Relaxed structures: Rb2CdO2

In Rb2CdO2, every Rb atom was replaced by Na, K or Cs. Each began in the structure of Rb2CdO2, and the atoms and the lattice relaxed within its symmetry.

Rb2CdO2 (I4/mmm), relaxed in r2SCAN (VASP):
{"group": "I4/mmm", "cell": {"a": 4.106, "c": 14.513}, "sites": [["Cd", "2a", 0, 0, 0], ["O", "4e", 0, 0, 0.1359], ["Rb", "4e", 0, 0, 0.3295]]}

Rb2CdO2 (I4/mmm), relaxed in PBEsol (VASP):
{"group": "I4/mmm", "cell": {"a": 4.089, "c": 14.354}, "sites": [["Cd", "2a", 0, 0, 0], ["O", "4e", 0, 0, 0.1369], ["Rb", "4e", 0, 0, 0.3304]]}

Rb2CdO2 (I4/mmm), relaxed in LDA (Quantum ESPRESSO):
{"group": "I4/mmm", "cell": {"a": 3.949, "c": 14.143}, "sites": [["Cd", "2a", 0, 0, 0], ["O", "4e", 0, 0, 0.1367], ["Rb", "4e", 0, 0, 0.3286]]}

Rb2CdO2 (I4/mmm), relaxed in r2SCAN+rVV10 (VASP):
{"group": "I4/mmm", "cell": {"a": 4.051, "c": 14.486}, "sites": [["Cd", "2a", 0, 0, 0], ["O", "4e", 0, 0, 0.136], ["Rb", "4e", 0, 0, 0.3291]]}

Rb2CdO2 (I4/mmm), relaxed in TM (VASP):
{"group": "I4/mmm", "cell": {"a": 4.065, "c": 14.506}, "sites": [["Cd", "2a", 0, 0, 0], ["O", "4e", 0, 0, 0.1366], ["Rb", "4e", 0, 0, 0.3299]]}

Rb2CdO2 (I4/mmm), relaxed in PBEsol+D3 (SIESTA):
{"group": "I4/mmm", "cell": {"a": 3.977, "c": 14.35}, "sites": [["Cd", "2a", 0, 0, 0], ["O", "4e", 0, 0, 0.1368], ["Rb", "4e", 0, 0, 0.3293]]}

Na2CdO2 (I4/mmm), relaxed in PBEsol (VASP):
{"group": "I4/mmm", "cell": {"a": 3.388, "c": 13.397}, "sites": [["Cd", "2a", 0, 0, 0], ["Na", "4e", 0, 0, 0.3222], ["O", "4e", 0, 0, 0.1473]]}

Na2CdO2 (I4/mmm), relaxed in LDA (Quantum ESPRESSO):
{"group": "I4/mmm", "cell": {"a": 3.296, "c": 13.165}, "sites": [["Cd", "2a", 0, 0, 0], ["Na", "4e", 0, 0, 0.3215], ["O", "4e", 0, 0, 0.1477]]}

Na2CdO2 (I4/mmm), relaxed in r2SCAN+rVV10 (VASP):
{"group": "I4/mmm", "cell": {"a": 3.341, "c": 13.365}, "sites": [["Cd", "2a", 0, 0, 0], ["Na", "4e", 0, 0, 0.3213], ["O", "4e", 0, 0, 0.148]]}

Na2CdO2 (I4/mmm), relaxed in TM (VASP):
{"group": "I4/mmm", "cell": {"a": 3.362, "c": 13.422}, "sites": [["Cd", "2a", 0, 0, 0], ["Na", "4e", 0, 0, 0.3252], ["O", "4e", 0, 0, 0.1484]]}

Na2CdO2 (I4/mmm), relaxed in PBEsol+D3 (SIESTA):
{"group": "I4/mmm", "cell": {"a": 3.332, "c": 13.342}, "sites": [["Cd", "2a", 0, 0, 0], ["Na", "4e", 0, 0, 0.3217], ["O", "4e", 0, 0, 0.1478]]}

K2CdO2 (I4/mmm), relaxed in r2SCAN (VASP):
{"group": "I4/mmm", "cell": {"a": 3.875, "c": 14.189}, "sites": [["Cd", "2a", 0, 0, 0], ["K", "4e", 0, 0, 0.3271], ["O", "4e", 0, 0, 0.1391]]}

K2CdO2 (I4/mmm), relaxed in PBEsol (VASP):
{"group": "I4/mmm", "cell": {"a": 3.869, "c": 14.075}, "sites": [["Cd", "2a", 0, 0, 0], ["K", "4e", 0, 0, 0.3281], ["O", "4e", 0, 0, 0.1397]]}

K2CdO2 (I4/mmm), relaxed in LDA (Quantum ESPRESSO):
{"group": "I4/mmm", "cell": {"a": 3.736, "c": 13.819}, "sites": [["Cd", "2a", 0, 0, 0], ["K", "4e", 0, 0, 0.3267], ["O", "4e", 0, 0, 0.14]]}

K2CdO2 (I4/mmm), relaxed in r2SCAN+rVV10 (VASP):
{"group": "I4/mmm", "cell": {"a": 3.832, "c": 14.148}, "sites": [["Cd", "2a", 0, 0, 0], ["K", "4e", 0, 0, 0.3268], ["O", "4e", 0, 0, 0.1394]]}

K2CdO2 (I4/mmm), relaxed in TM (VASP):
{"group": "I4/mmm", "cell": {"a": 3.848, "c": 14.175}, "sites": [["Cd", "2a", 0, 0, 0], ["K", "4e", 0, 0, 0.3281], ["O", "4e", 0, 0, 0.14]]}

K2CdO2 (I4/mmm), relaxed in PBEsol+D3 (SIESTA):
{"group": "I4/mmm", "cell": {"a": 3.782, "c": 14.027}, "sites": [["Cd", "2a", 0, 0, 0], ["K", "4e", 0, 0, 0.327], ["O", "4e", 0, 0, 0.1401]]}

Cs2CdO2 (I4/mmm), relaxed in r2SCAN (VASP):
{"group": "I4/mmm", "cell": {"a": 4.391, "c": 14.816}, "sites": [["Cd", "2a", 0, 0, 0], ["Cs", "4e", 0, 0, 0.3327], ["O", "4e", 0, 0, 0.133]]}

Cs2CdO2 (I4/mmm), relaxed in PBEsol (VASP):
{"group": "I4/mmm", "cell": {"a": 4.35, "c": 14.612}, "sites": [["Cd", "2a", 0, 0, 0], ["Cs", "4e", 0, 0, 0.3326], ["O", "4e", 0, 0, 0.1344]]}

Cs2CdO2 (I4/mmm), relaxed in LDA (Quantum ESPRESSO):
{"group": "I4/mmm", "cell": {"a": 4.18, "c": 14.502}, "sites": [["Cd", "2a", 0, 0, 0], ["Cs", "4e", 0, 0, 0.3304], ["O", "4e", 0, 0, 0.1332]]}

Cs2CdO2 (I4/mmm), relaxed in r2SCAN+rVV10 (VASP):
{"group": "I4/mmm", "cell": {"a": 4.314, "c": 14.832}, "sites": [["Cd", "2a", 0, 0, 0], ["Cs", "4e", 0, 0, 0.3321], ["O", "4e", 0, 0, 0.1327]]}

Cs2CdO2 (I4/mmm), relaxed in TM (VASP):
{"group": "I4/mmm", "cell": {"a": 4.314, "c": 14.864}, "sites": [["Cd", "2a", 0, 0, 0], ["Cs", "4e", 0, 0, 0.3321], ["O", "4e", 0, 0, 0.1332]]}

Cs2CdO2 (I4/mmm), relaxed in PBEsol+D3 (SIESTA):
{"group": "I4/mmm", "cell": {"a": 4.177, "c": 14.751}, "sites": [["Cd", "2a", 0, 0, 0], ["Cs", "4e", 0, 0, 0.3317], ["O", "4e", 0, 0, 0.1329]]}

Cs2CdO2 (I4/mmm), held on the lattice of Rb2CdO2, relaxed in r2SCAN (VASP):
{"group": "I4/mmm", "cell": {"a": 4.106, "c": 14.512}, "sites": [["Cd", "2a", 0, 0, 0], ["Cs", "4e", 0, 0, 0.3317], ["O", "4e", 0, 0, 0.134]]}

Cs2CdO2 (I4/mmm), held on the lattice of Rb2CdO2, relaxed in PBEsol (VASP):
{"group": "I4/mmm", "cell": {"a": 4.089, "c": 14.354}, "sites": [["Cd", "2a", 0, 0, 0], ["Cs", "4e", 0, 0, 0.3316], ["O", "4e", 0, 0, 0.1352]]}

Cs2CdO2 (I4/mmm), held on the lattice of Rb2CdO2, relaxed in LDA (Quantum ESPRESSO):
{"group": "I4/mmm", "cell": {"a": 3.949, "c": 14.141}, "sites": [["Cd", "2a", 0, 0, 0], ["Cs", "4e", 0, 0, 0.3296], ["O", "4e", 0, 0, 0.1347]]}

Cs2CdO2 (I4/mmm), held on the lattice of Rb2CdO2, relaxed in r2SCAN+rVV10 (VASP):
{"group": "I4/mmm", "cell": {"a": 4.051, "c": 14.487}, "sites": [["Cd", "2a", 0, 0, 0], ["Cs", "4e", 0, 0, 0.331], ["O", "4e", 0, 0, 0.1339]]}

Cs2CdO2 (I4/mmm), held on the lattice of Rb2CdO2, relaxed in TM (VASP):
{"group": "I4/mmm", "cell": {"a": 4.065, "c": 14.507}, "sites": [["Cd", "2a", 0, 0, 0], ["Cs", "4e", 0, 0, 0.331], ["O", "4e", 0, 0, 0.1346]]}

Cs2CdO2 (I4/mmm), held on the lattice of Rb2CdO2, relaxed in PBEsol+D3 (SIESTA):
{"group": "I4/mmm", "cell": {"a": 3.976, "c": 14.35}, "sites": [["Cd", "2a", 0, 0, 0], ["Cs", "4e", 0, 0, 0.3304], ["O", "4e", 0, 0, 0.1348]]}
